Relaxed structures: PbAl2ZrO6

In PbAl2ZrO6, every Pb atom was replaced by Mg, Ca or Sr. Each began in the structure of PbAl2ZrO6, and the atoms and the lattice relaxed within its symmetry.

CaAl2ZrO6 (Imm2), held on the lattice of PbAl2ZrO6, relaxed in PBEsol (VASP):
{"group": "Imm2", "cell": {"a": 5.367, "b": 7.435, "c": 5.264}, "sites": [["Al", "4d", 0, 0.243, 0.4995], ["Ca", "2a", 0, 0, 0.9887], ["O", "2a", 0, 0, 0.4126], ["O", "2b", 0, 0.5, 0.6392], ["O", "8e", 0.2314, 0.311, 0.2309], ["Zr", "2b", 0, 0.5, 0.037]]}
